Crystal record: Hf4TiVN4 (Cm)

This crystal was built from Hf2TiN2 (C2/m) by replacing 50% of the Ti by V in an ordered pattern.

Method
Structure relaxed by r2SCAN in our DFT code. Relaxed separately: the hybrid HSE06 (our DFT code) and the machine-learned potential SevenNet-0.

Computing times, on virtual CPUs of a shared AMD EPYC server
Method | k-points | One run
r2SCAN (our DFT code) | 8×8×6 | 2.7 min on 1 CPU
SCAN (VASP) | 8×8×6 | not given
HSE06 (our DFT code) | 8×8×6 | 1.7 min on 8 CPUs
SevenNet-0 | n/a | under 1 s on 1 CPU
PBEsol+DMFT (w2dynamics) | 8×8×6 | not given
One run is the wall time to compute the 10-atom cell from scratch, at fixed geometry with those k-points, plus any analysis of its bands, orbitals and charges, which differs between methods. DMFT's k-points and times are for primitive cells, which can have fewer atoms, and one run covers its bands and all the iterations of its loop.

HSE06 tends to make a metal's bands too wide and its moments too large, so a GGA is often nearer to measurement. The density of states is a broadened average over interpolated bands, and can be 20% or more from the value at the Fermi level itself.

Properties
Formation energy (eV/atom): r2SCAN gives −1.556, HSE06 gives −1.478, SevenNet-0 gives −1.400
Volume per atom (Å³): r2SCAN gives 12.75, HSE06 gives 12.69, SevenNet-0 gives 13.00
Bulk modulus (GPa): r2SCAN gives 224, SevenNet-0 gives 202
Density of states within 0.4 eV of E_F (states/eV per atom): r2SCAN gives 0.43, HSE06 gives 0.33
Shear modulus (GPa): r2SCAN gives 138, SevenNet-0 gives 74

It has no band gap in r2SCAN, and the states at the Fermi level are mainly Hf d, V d and Ti d. It has none in HSE06 either. Dynamical mean-field theory (PBEsol+DMFT in w2dynamics; U = 4.6 eV and J = 0.57 eV on Ti d; U = 5.8 eV and J = 0.64 eV on V d; a static U of 6 eV on N p) describes the paramagnet at 600 K. Such results depend on U and J, and some true Mott insulators stay metals. The paramagnet is a Fermi liquid. It has a mass enhancement of 1.2 and no large unscreened d moment.

Stability
At 0 K, PBEsol in our DFT code finds no imaginary vibration at the zone centre. Its r2SCAN energy of mixing from Hf2TiN2 and Hf2VN2 in the C2/m structure is +10 meV/atom.

Structure
The crystal is monoclinic (Cm). Its primitive cell in POSCAR format:
Hf4TiVN4
1.0
4.9955 -2.2991 -0.0505
4.9955 2.2991 -0.0505
-2.5153 0 5.5746
N V Ti Hf
4 1 1 4
Direct
0.1703 0.1703 0.0858
0.831 0.831 0.9163
0.4919 0.4919 0.7486
0.5056 0.5056 0.2485
0.3564 0.3564 0.3943
0.6432 0.6432 0.6025
0.0219 0.0219 0.2709
0.9784 0.9784 0.7292
0.3238 0.3238 0.8939
0.6776 0.6776 0.11